Computed properties of BaPb2As2 (P-3m1)

BaPb2As2 was built from BaCd2As2 (P-3m1) by replacing Cd by Pb.

Structure relaxed by PBEsol in the program VASP. Relaxed separately: the machine-learned potential PET-MAD-S 1.6.

Computing times, on virtual CPUs of a shared server
Method | k-points | One run
PBEsol (VASP) | 9×9×5 | 2.3 min on 1 CPU
PET-MAD-S 1.6 | n/a | under 1 s on 1 CPU
One run is the wall time to compute the 5-atom cell from scratch, at fixed geometry with those k-points, plus any analysis of its bands, orbitals and charges, which differs between methods.

The cell's proportions changed by 28% as it relaxed.

data_BaPb2As2
_symmetry_space_group_name_H-M 'P-3m1'
_symmetry_Int_Tables_number 164
_cell_length_a 5.169
_cell_length_b 5.169
_cell_length_c 6.837
_cell_angle_alpha 90
_cell_angle_beta 90
_cell_angle_gamma 120
loop_
_atom_site_label
_atom_site_fract_x
_atom_site_fract_y
_atom_site_fract_z
As1 0.3333 0.6667 0.2443
Pb1 0.6667 0.3333 0.3374
Ba1 0 0 0

Property | PBEsol | PET-MAD-S 1.6
Formation energy (eV/atom) | −0.425 | −0.565
Volume per atom (Å³) | 31.64 | 32.77
Bulk modulus (GPa) | 37 | n/a
Shear modulus (GPa) | 7 | n/a
Highest TO phonon at Γ (cm⁻¹) | 132 | 148

It has no band gap in PBEsol.

At 0 K, PBEsol finds no imaginary vibration at the zone centre, though PET-MAD-S 1.6 finds almost no stiffness against one strain.